Zr4SO3H4Br4 (R3m)

Zr4SO3H4Br4 was built from ZrSHBr (R3m) by replacing 75% of the S by O in an ordered pattern.

Structure relaxed by r2SCAN+D3(BJ) in the program VASP. Also run on that structure: G0W0@r2SCAN (VASP). Relaxed separately: rev-vdW-DF2 (VASP).

Computing times, on virtual CPUs of a shared Intel Xeon server
Method | k-points | One run
r2SCAN+D3(BJ) (VASP) | 5×5×5 | 6 min on 2 CPUs
rev-vdW-DF2 (VASP) | 5×5×5 | 2.2 min on 8 CPUs
revTPSS (VASP) | 5×5×5 | 14 min on 1 CPU
rMS-RPBEl (VASP) | 5×5×5 | 11 min on 1 CPU
HSE06+D3 (VASP) | 3×3×3 | 17 min on 16 CPUs
G0W0@r2SCAN (VASP) | 2×2×2 | 10 min on 16 CPUs
evGW@r2SCAN (VASP) | 2×2×2 | 17 min on 16 CPUs
One run is the wall time to compute the 16-atom cell from scratch, at fixed geometry with those k-points, plus any analysis of its bands, orbitals and charges, which differs between methods. Semilocal runs correct the energies, forces and stresses of HSE06+D3 (VASP) for a coarse k-mesh, and a single run's time leaves them out.

The G0W0@r2SCAN k-mesh misses a band edge, which was reached by a step of 0.21 eV along the r2SCAN+D3(BJ) bands. The formation energy's elemental references include the Br2 molecule and the S8 molecule.

Trigonal, R3m (No. 160, hexagonal axes), with a = 6.838 Å, c = 19.378 Å
H 9b (0.1640, 0.3281, 0.1691), 3a (0, 0, 0.8412)
O 9b (0.5015, 0.0030, 0.1093)
S 3a (0, 0, 0.0759)
Br 3a (0, 0, 0.2603), 9b (0.0054, 0.5027, 0.2635)
Zr 9b (0.3430, 0.1715, 0.1577), 3a (0, 0, 0.4884)

Property | r2SCAN+D3(BJ) | G0W0@r2SCAN | rev-vdW-DF2
Band gap (eV) | 3.18 | 4.34 | 2.74
Formation energy (eV/atom) | −1.844 | n/a | −1.744
Volume per atom (Å³) | 16.35 | n/a | 16.34
Harmonic-mean electron mass (m_e) | 1.738 | n/a | 1.618

In r2SCAN+D3(BJ) the gap is indirect; the conduction edge is mainly Zr d. evGW@r2SCAN tends to overestimate gaps. The self-consistent evGW@r2SCAN in the program VASP gives a band gap of 4.72 eV.

At 0 K, the machine-learned potential SevenNet-l3i5+D3(BJ) finds no imaginary vibration in a supercell of 64 atoms. Its r2SCAN+D3(BJ) energy of mixing from ZrSHBr and ZrOHBr in the R3m structure is +11 meV/atom.